Relaxed structures: WMoN2

One point defect at a time was put into WMoN2: N vacancy; W vacancy; Mo-on-W antisite. The perfect cell has 32 atoms. Its lattice was held, and the atoms relaxed.

WMoN2 (P63/mmc), relaxed in PBEsol (Quantum ESPRESSO):
{"group": "P6_3/mmc", "cell": {"a": 2.828, "c": 11.42}, "sites": [["Mo", "2b", 0, 0, 0.25], ["N", "4f", "1/3", "2/3", 0.1282], ["W", "2a", 0, 0, 0]]}

A neutral N vacancy in WMoN2 (P63/mmc), 32-atom cell, relaxed in PBEsol (Quantum ESPRESSO):
{"group": "P3m1", "cell": {"a": 5.656, "c": 11.42}, "sites": [["Mo", "1b", "1/3", "2/3", 0.2501], ["Mo", "1b", "1/3", "2/3", 0.7488], ["Mo", "3d", 0.3334, 0.1667, 0.2519], ["Mo", "3d", 0.3338, 0.1669, 0.7499], ["N", "1a", 0, 0, 0.1349], ["N", "1c", "2/3", "1/3", 0.626], ["N", "1c", "2/3", "1/3", 0.8732], ["N", "3d", 0.0027, 0.5014, 0.1277], ["N", "3d", 0.166, 0.3321, 0.627], ["N", "3d", 0.167, 0.3339, 0.8709], ["N", "3d", 0.5009, 0.0017, 0.3717], ["W", "1b", "1/3", "2/3", 0.4985], ["W", "1b", "1/3", "2/3", 0.9995], ["W", "3d", 0.331, 0.1655, 0.0009], ["W", "3d", 0.3311, 0.1655, 0.4992]]}

A neutral W vacancy in WMoN2 (P63/mmc), 32-atom cell, relaxed in PBEsol (Quantum ESPRESSO):
{"group": "P-3m1", "cell": {"a": 5.656, "c": 11.42}, "sites": [["Mo", "2c", 0, 0, 0.2592], ["Mo", "6i", 0.006, 0.503, 0.2522], ["N", "2d", "1/3", "2/3", 0.6258], ["N", "2d", "1/3", "2/3", 0.8695], ["N", "6i", 0.1663, 0.3326, 0.1301], ["N", "6i", 0.168, 0.3359, 0.3736], ["W", "1a", 0, 0, 0], ["W", "3e", 0, 0.5, 0], ["W", "3f", 0, 0.5, 0.5]]}

A neutral Mo-on-W antisite in WMoN2 (P63/mmc), 32-atom cell, relaxed in PBEsol (Quantum ESPRESSO):
{"group": "P-3m1", "cell": {"a": 5.656, "c": 11.42}, "sites": [["Mo", "1b", 0, 0, 0.5], ["Mo", "2c", 0, 0, 0.2509], ["Mo", "6i", 0.0007, 0.5004, 0.2502], ["N", "2d", "1/3", "2/3", 0.6281], ["N", "2d", "1/3", "2/3", 0.8716], ["N", "6i", 0.1665, 0.3331, 0.1285], ["N", "6i", 0.1675, 0.335, 0.3717], ["W", "1a", 0, 0, 0], ["W", "3e", 0, 0.5, 0], ["W", "3f", 0, 0.5, 0.5]]}
